Relaxed structures: Hf2SnGeO8

Biaxial strain was applied to Hf2SnGeO8 in the (100) plane. Positive strain is tensile. Indices refer to the conventional cell of the ordered crystal (Immm). The atoms and the rest of the lattice relaxed, so that the only stress is the imposed one.

Hf2SnGeO8 (Immm), relaxed in revTPSS (VASP):
{"group": "Immm", "cell": {"a": 6.273, "b": 6.689, "c": 6.727}, "sites": [["Ge", "2b", 0, 0.5, 0.5], ["Hf", "4f", 0.2494, 0, 0.5], ["O", "4g", 0, 0.3036, 0], ["O", "4h", 0, 0.2044, 0.5], ["O", "8m", 0.2302, 0.5, 0.3109], ["Sn", "2a", 0, 0, 0]]}

Hf2SnGeO8 (Immm), -0.5% biaxial strain in the (100) plane, relaxed in r2SCAN (our DFT code):
{"group": "Immm", "cell": {"a": 6.271, "b": 6.625, "c": 6.676}, "sites": [["Ge", "2b", 0, 0.5, 0.5], ["Hf", "4f", 0.2495, 0, 0.5], ["O", "4g", 0, 0.3016, 0], ["O", "4h", 0, 0.2064, 0.5], ["O", "8m", 0.2314, 0.5, 0.3122], ["Sn", "2a", 0, 0, 0]]}

Hf2SnGeO8 (Immm), -0.5% biaxial strain in the (100) plane, relaxed in PBEsol (our DFT code):
{"group": "Immm", "cell": {"a": 6.269, "b": 6.635, "c": 6.681}, "sites": [["Ge", "2b", 0, 0.5, 0.5], ["Hf", "4f", 0.2493, 0, 0.5], ["O", "4g", 0, 0.3024, 0], ["O", "4h", 0, 0.2053, 0.5], ["O", "8m", 0.2315, 0.5, 0.3115], ["Sn", "2a", 0, 0, 0]]}

Hf2SnGeO8 (Immm), -0.5% biaxial strain in the (100) plane, relaxed in PBE (CP2K):
{"group": "Immm", "cell": {"a": 6.347, "b": 6.687, "c": 6.738}, "sites": [["Ge", "2b", 0, 0.5, 0.5], ["Hf", "4f", 0.25, 0, 0.5], ["O", "4g", 0, 0.3059, 0], ["O", "4h", 0, 0.2005, 0.5], ["O", "8m", 0.2317, 0.5, 0.3098], ["Sn", "2a", 0, 0, 0]]}

Hf2SnGeO8 (Immm), +0.5% biaxial strain in the (100) plane, relaxed in r2SCAN (our DFT code):
{"group": "Immm", "cell": {"a": 6.232, "b": 6.692, "c": 6.743}, "sites": [["Ge", "2b", 0, 0.5, 0.5], ["Hf", "4f", 0.2498, 0, 0.5], ["O", "4g", 0, 0.3014, 0], ["O", "4h", 0, 0.2059, 0.5], ["O", "8m", 0.2315, 0.5, 0.3122], ["Sn", "2a", 0, 0, 0]]}

Hf2SnGeO8 (Immm), +0.5% biaxial strain in the (100) plane, relaxed in PBEsol (our DFT code):
{"group": "Immm", "cell": {"a": 6.229, "b": 6.702, "c": 6.748}, "sites": [["Ge", "2b", 0, 0.5, 0.5], ["Hf", "4f", 0.2496, 0, 0.5], ["O", "4g", 0, 0.3022, 0], ["O", "4h", 0, 0.2048, 0.5], ["O", "8m", 0.2316, 0.5, 0.3115], ["Sn", "2a", 0, 0, 0]]}

Hf2SnGeO8 (Immm), +0.5% biaxial strain in the (100) plane, relaxed in PBE (CP2K):
{"group": "Immm", "cell": {"a": 6.309, "b": 6.754, "c": 6.805}, "sites": [["Ge", "2b", 0, 0.5, 0.5], ["Hf", "4f", 0.2499, 0.5, 0], ["O", "4g", 0, 0.306, 0], ["O", "4h", 0, 0.1998, 0.5], ["O", "8m", 0.2318, 0.5, 0.3099], ["Sn", "2a", 0, 0, 0]]}

Hf2SnGeO8 (Immm), +1% biaxial strain in the (100) plane, relaxed in r2SCAN (our DFT code):
{"group": "Immm", "cell": {"a": 6.214, "b": 6.725, "c": 6.777}, "sites": [["Ge", "2b", 0, 0.5, 0.5], ["Hf", "4f", 0.2499, 0, 0.5], ["O", "4g", 0, 0.3013, 0], ["O", "4h", 0, 0.2056, 0.5], ["O", "8m", 0.2316, 0.5, 0.3123], ["Sn", "2a", 0, 0, 0]]}

Hf2SnGeO8 (Immm), +1% biaxial strain in the (100) plane, relaxed in PBEsol (our DFT code):
{"group": "Immm", "cell": {"a": 6.211, "b": 6.735, "c": 6.781}, "sites": [["Ge", "2b", 0, 0.5, 0.5], ["Hf", "4f", 0.2497, 0, 0.5], ["O", "4g", 0, 0.3022, 0], ["O", "4h", 0, 0.2045, 0.5], ["O", "8m", 0.2317, 0.5, 0.3115], ["Sn", "2a", 0, 0, 0]]}

Hf2SnGeO8 (Immm), +1% biaxial strain in the (100) plane, relaxed in revTPSS (VASP):
{"group": "Immm", "cell": {"a": 6.234, "b": 6.756, "c": 6.795}, "sites": [["Ge", "2b", 0, 0.5, 0.5], ["Hf", "4f", 0.2497, 0, 0.5], ["O", "4g", 0, 0.3034, 0], ["O", "4h", 0, 0.2038, 0.5], ["O", "8m", 0.2303, 0.5, 0.311], ["Sn", "2a", 0, 0, 0]]}

Hf2SnGeO8 (Immm), +1% biaxial strain in the (100) plane, relaxed in PBE (CP2K):
{"group": "Immm", "cell": {"a": 6.292, "b": 6.788, "c": 6.839}, "sites": [["Ge", "2b", 0, 0.5, 0.5], ["Hf", "4f", 0.2498, 0.5, 0], ["O", "4g", 0, 0.3061, 0], ["O", "4h", 0, 0.1993, 0.5], ["O", "8m", 0.2318, 0.5, 0.31], ["Sn", "2a", 0, 0, 0]]}

Hf2SnGeO8 (Immm), +1% biaxial strain in the (100) plane, other dimensions held, relaxed in r2SCAN (our DFT code):
{"group": "Immm", "cell": {"a": 6.251, "b": 6.725, "c": 6.777}, "sites": [["Ge", "2b", 0, 0.5, 0.5], ["Hf", "4f", 0.2499, 0, 0.5], ["O", "4g", 0, 0.3016, 0], ["O", "4h", 0, 0.2051, 0.5], ["O", "8m", 0.2315, 0.5, 0.3125], ["Sn", "2a", 0, 0, 0]]}

Hf2SnGeO8 (Immm), +1% biaxial strain in the (100) plane, other dimensions held, relaxed in PBEsol (our DFT code):
{"group": "Immm", "cell": {"a": 6.248, "b": 6.735, "c": 6.781}, "sites": [["Ge", "2b", 0, 0.5, 0.5], ["Hf", "4f", 0.2497, 0, 0.5], ["O", "4g", 0, 0.3025, 0], ["O", "4h", 0, 0.204, 0.5], ["O", "8m", 0.2317, 0.5, 0.3117], ["Sn", "2a", 0, 0, 0]]}

Hf2SnGeO8 (Immm), +1% biaxial strain in the (100) plane, other dimensions held, relaxed in PBE (CP2K):
{"group": "Immm", "cell": {"a": 6.327, "b": 6.788, "c": 6.839}, "sites": [["Ge", "2b", 0, 0.5, 0.5], ["Hf", "4f", 0.2497, 0.5, 0], ["O", "4g", 0, 0.3064, 0], ["O", "4h", 0, 0.1989, 0.5], ["O", "8m", 0.2318, 0.5, 0.3101], ["Sn", "2a", 0, 0, 0]]}
